Relaxed structures: FeAl2B2

One point defect at a time was put into FeAl2B2: Al vacancy; Al-on-Fe antisite. The perfect cell has 40 atoms. Its lattice was held, and the atoms relaxed.

A neutral Al vacancy in FeAl2B2 (P4/mbm), 40-atom cell, spin-polarized, relaxed in PBEsol:
{"group": "Imm2", "cell": {"a": 7.764, "b": 12.54, "c": 7.764}, "sites": [["Al", "2a", 0, 0, 0.3228], ["Al", "2b", 0, 0.5, 0.3139], ["Al", "2b", 0, 0.5, 0.6853], ["Al", "4c", 0.1823, 0, 0.99], ["Al", "4c", 0.1908, 0.5, 0.0065], ["Al", "4d", 0, 0.2483, 0.3147], ["Al", "4d", 0, 0.2485, 0.6853], ["Al", "8e", 0.1849, 0.2501, 0.9995], ["B", "4d", 0, 0.1234, 0.1074], ["B", "4d", 0, 0.1248, 0.8852], ["B", "4d", 0, 0.3748, 0.1104], ["B", "4d", 0, 0.3762, 0.8905], ["B", "8e", 0.1084, 0.1242, 0.5051], ["B", "8e", 0.1099, 0.3749, 0.4995], ["Fe", "8e", 0.2481, 0.37, 0.2502], ["Fe", "8e", 0.2495, 0.3763, 0.7491]]}

A neutral Al-on-Fe antisite in FeAl2B2 (P4/mbm), 40-atom cell, spin-polarized, relaxed in PBEsol:
{"group": "I4/m", "cell": {"a": 7.764, "c": 12.54}, "sites": [["Al", "2a", 0, 0, 0], ["Al", "16i", 0.065, 0.2481, 0.3738], ["Al", "16i", 0.0671, 0.2585, 0.1286], ["B", "8h", 0.1404, 0.742, 0], ["B", "8h", 0.141, 0.7499, 0.5], ["B", "16i", 0.1395, 0.7509, 0.2493], ["Fe", "2b", 0, 0, 0.5], ["Fe", "4c", 0, 0.5, 0], ["Fe", "4d", 0, 0.5, 0.25], ["Fe", "4e", 0, 0, 0.2435]]}
